Tetragonal BaNi2SnSb from first principles

The starting structure is a calculated one from the Open Quantum Materials Database.

The geometry is from r2SCAN (our DFT code, 500 eV cutoff) under symmetry constraints. Single-point runs followed with the hybrid HSE06 (our DFT code). Values from PBEsol (our DFT code) and the machine-learned potential PET-OMat-S follow a separate relaxation.

Computing times, on virtual CPUs of a shared AMD EPYC server
Method | k-points | One run
r2SCAN (our DFT code) | 7×7×3 | 53 s on 1 CPU
r2SCAN (VASP) | 7×7×3 | not given
PBEsol (our DFT code) | 7×7×3 | 29 s on 1 CPU
r2SCAN+rVV10 (our DFT code) | 7×7×3 | 27 s on 1 CPU
HSE06 (our DFT code) | 7×7×3 | 59 s on 6 CPUs
PET-OMat-S | n/a | under 1 s on 1 CPU
PBEsol+DMFT (w2dynamics) | 8×8×4 | not given
One run is the wall time to compute the 10-atom cell from scratch, at fixed geometry with those k-points, plus any analysis of its bands, orbitals and charges, which differs between methods. DMFT's k-points and times are for primitive cells, which can have fewer atoms, and one run covers its bands and all the iterations of its loop.

The properties listed below are for a state with no moment on Ni. HSE06 tends to make a metal's bands too wide and its moments too large, so a GGA is often nearer to measurement. The density of states is a broadened average over interpolated bands, and can be 20% or more from the value at the Fermi level itself.

The crystal is tetragonal, P4/nmm (No. 129, origin choice 1), with a = 4.549 Å, c = 10.569 Å. Its sites are Ni 2a (0, 0, 0), 2c (0, 1/2, 0.3733); Sn 2b (0, 0, 1/2); Sb 2c (0, 1/2, 0.1191); Ba 2c (1/2, 0, 0.2421).

At 0 K, PBEsol finds it unstable, with imaginary vibration at the zone centre (down to 38i cm⁻¹).

Method | Formation energy (eV/atom) | Volume per atom (Å³) | Density of states at E_F (states/eV per atom) | Highest phonon at Γ (cm⁻¹)
r2SCAN | −0.495 | 21.87 | 0.58 | n/a
HSE06 | n/a | n/a | 0.41 | n/a
PBEsol | −0.515 | 21.13 | 0.61 | 189
PET-OMat-S | −0.460 | 22.25 | n/a | 175

It has no band gap in r2SCAN. It has none in HSE06 either. With 9×9×4 k-points in place of 7×7×3, r2SCAN gives a density of states at E_F of 0.63 states/eV per atom. Dynamical mean-field theory (PBEsol+DMFT in w2dynamics; U = 8.5 eV and J = 0.93 eV on Ni d; a static U of 2 eV on Sb p) describes the paramagnet at 600 K. Such results depend on U and J, and some true Mott insulators stay metals. The paramagnet is a Fermi liquid. It has a mass enhancement of 1.4 and no large unscreened d moment.